Tetragonal Nb2Tl from first principles

Nb2Tl was derived from Nb2In (I4/mmm) by replacing In by Tl.

r2SCAN: meta-GGA DFT (our DFT code), gave the structure
HSE06: hybrid DFT (our DFT code), relaxed for itself
PBEsol: plane-wave DFT (VASP), relaxed for itself
r2SCAN+SOC: meta-GGA DFT (our DFT code), relaxed for itself

Computing times, on virtual CPUs of a shared AMD EPYC server
Method | k-points | One run
r2SCAN (our DFT code) | 12×12×12 | 30 s on 1 CPU
r2SCAN (VASP) | 12×12×12 | not given
PBEsol (VASP) | 12×12×12 | not given
r2SCAN-L (VASP) | 12×12×12 | not given
r2SCAN+SOC (our DFT code) | 12×12×12 | 50 s on 1 CPU
HSE06 (our DFT code) | 10×10×10 | 19 s on 6 CPUs
RPA@r2SCAN (VASP) | n/a | not given
PBEsol+DMFT (w2dynamics) | 16×16×16 | not given
One run is the wall time to compute the 3-atom cell from scratch, at fixed geometry with those k-points, plus any analysis of its bands, orbitals and charges, which differs between methods. The RPA's time for a cell covers about twenty starts of its program, on the primitive cell and several k-meshes, which count as one run. DMFT's k-points and times are for primitive cells, which can have fewer atoms, and one run covers its bands and all the iterations of its loop.

The Fermi velocity is from interpolated bands, which at times puts it 10 to 20% too low. HSE06 tends to make a metal's bands too wide and its moments too large, so a GGA is often nearer to measurement. The density of states is a broadened average over interpolated bands, and can be 20% or more from the value at the Fermi level itself.

The crystal is tetragonal (I4/mmm). Its primitive cell in fractional coordinates:
a, b, c = 3.519, 3.519, 5.378 Å; α, β, γ = 109.1°, 70.9°, 90°
Nb 0.3182 0.6818 0.3635
Nb 0.6818 0.3182 0.6365
Tl 0 0 0

Formation energy (eV/atom): r2SCAN gives 0.177, HSE06 gives 0.145, PBEsol gives 0.187, r2SCAN+SOC gives 0.143
Volume per atom (Å³): r2SCAN gives 19.68, HSE06 gives 19.49, PBEsol gives 19.13, r2SCAN+SOC gives 19.55
Bulk modulus (GPa): HSE06 gives 145
Density of states at E_F (states/eV per atom): r2SCAN gives 0.70, HSE06 gives 0.49, PBEsol gives 0.83, r2SCAN+SOC gives 0.76
Shear modulus (GPa): HSE06 gives 81
Debye temperature from elasticity (K): HSE06 gives 332
Highest phonon at Γ (cm⁻¹): r2SCAN gives 197, PBEsol gives 186
Mean Fermi velocity (10⁵ m/s): r2SCAN gives 3.9, HSE06 gives 5.4, PBEsol gives 3.4, r2SCAN+SOC gives 3.5

It has no band gap in r2SCAN, and the states at the Fermi level are mainly Nb d. It has none in HSE06 either. The machine-learned potential SevenNet-0 disagrees on the shear modulus, giving 27 GPa. Dynamical mean-field theory (PBEsol+DMFT in w2dynamics; U = 3 eV and J = 0.48 eV on Nb d) describes the paramagnet at 600 K. Such results depend on U and J. The paramagnet is a Fermi liquid. It has a mass enhancement of 1.1 and no large unscreened d moment.

At 0 K, r2SCAN finds no imaginary vibration at the zone centre. In r2SCAN it is unstable against its elements. The RPA's numerical error is about 5 meV per atom in a crystal with a clear gap and 15 in one without, or at times three times that, so it doesn't resolve smaller differences. In RPA@r2SCAN (VASP), at the r2SCAN geometry, this crystal's formation energy from the elements is 0.158 eV/atom.